Relaxed structures: CdInAlO4

In CdInAlO4, one Cd atom in 4 was replaced by Ga or Sb. All runs used one cell of 28 atoms, in which the atoms and the lattice relaxed.

Ga substituting for Cd in CdInAlO4 (Imma), 1 in 4, relaxed in PBEsol (VASP):
28
Lattice="0 -5.9918 0 6.3326 0 0 0 0 8.8399" pbc="T T T"
Al 0 -5.973 0.01
Al 0 -3.015 0.01
O 1.249 -1.498 0.121
O 5.084 -1.498 0.121
Cd 3.166 -4.494 1.02
O 0 -5.965 2.085
O 0 -3.023 2.085
In 1.582 -1.498 2.238
In 4.75 -1.498 2.238
O 3.166 -2.922 2.506
O 3.166 -0.074 2.506
Ga 0 -4.494 3.302
O 1.711 -4.494 4.348
O 4.622 -4.494 4.348
Al 3.166 -2.962 4.382
O 1.893 -1.498 4.377
O 4.44 -1.498 4.377
Al 3.166 -0.034 4.382
Cd 0 -1.498 5.458
O 3.166 -5.881 6.258
O 3.166 -3.107 6.258
In 1.563 -4.494 6.603
In 4.769 -4.494 6.603
O 0 -5.925 6.946
O 0 -3.063 6.946
Cd 3.166 -1.498 7.775
O 1.262 -4.494 8.808
O 5.07 -4.494 8.808

Sb substituting for Cd in CdInAlO4 (Imma), 1 in 4, relaxed in PBEsol (VASP):
28
Lattice="0 -5.9412 0 6.5644 0 0 0 0 8.8129" pbc="T T T"
O 1.266 -1.485 0.086
O 5.299 -1.485 0.086
Cd 3.282 -4.456 0.947
O 0 -2.962 1.999
O 0 -0.009 1.999
In 1.674 -1.485 2.2
In 4.891 -1.485 2.2
O 3.282 -2.89 2.463
O 3.282 -0.08 2.463
Sb 0 -4.456 3.465
O 2.03 -4.456 4.408
O 4.535 -4.456 4.408
Al 3.282 -2.958 4.404
O 1.991 -1.485 4.356
O 4.574 -1.485 4.356
Al 3.282 -0.012 4.404
Cd 0 -1.485 5.374
O 3.282 -5.854 6.329
O 3.282 -3.058 6.329
In 1.653 -4.456 6.615
In 4.911 -4.456 6.615
O 0 -5.848 6.868
O 0 -3.064 6.868
Cd 3.282 -1.485 7.837
Al 0 -5.931 8.775
O 1.281 -4.456 8.782
O 5.284 -4.456 8.782
Al 0 -2.98 8.775
